Tetragonal Na2Ga3 from first principles

Na2Ga3 was modelled from K2Ga3 (I4/mmm) by replacing K by Na.

The geometry is from LDA (420 eV cutoff) under symmetry constraints. Values from the machine-learned potential PET-MAD-S 1.6 and r2SCAN follow a separate relaxation.

Computing times, on virtual CPUs of a shared Intel Xeon (Granite Rapids) server
Method | k-points | One run
LDA | 6×6×6 | 71 s on 1 CPU
r2SCAN | 6×6×6 | 50 s on 1 CPU
PET-MAD-S 1.6 | n/a | under 1 s on 1 CPU
One run is the wall time to compute the 10-atom cell from scratch, at fixed geometry with those k-points, plus any analysis of its bands, orbitals and charges, which differs between methods.

A machine-learned potential finds that this structure, once disturbed, distorts and gains at least 27 meV per atom.

data_Na2Ga3
_symmetry_space_group_name_H-M 'I4/mmm'
_symmetry_Int_Tables_number 139
_cell_length_a 5.848
_cell_length_b 5.848
_cell_length_c 12.77
_cell_angle_alpha 90
_cell_angle_beta 90
_cell_angle_gamma 90
loop_
_atom_site_label
_atom_site_fract_x
_atom_site_fract_y
_atom_site_fract_z
Na1 0 0 0.3852
Na2 0 0.5 0.25
Ga1 0 0.2982 0
Ga2 0 0 0.1569

Property | Method and value
Band gap (eV) | LDA gives 0.00, r2SCAN gives 0.24
Formation energy (eV/atom) | LDA gives −0.111, PET-MAD-S 1.6 gives −0.166
Volume per atom (Å³) | LDA gives 21.83, PET-MAD-S 1.6 gives 23.02, r2SCAN gives 22.99
Bulk modulus (GPa) | PET-MAD-S 1.6 gives 32

It has no band gap in LDA.

At 0 K, LDA finds it unstable, with imaginary vibration at the zone centre (down to 29i cm⁻¹).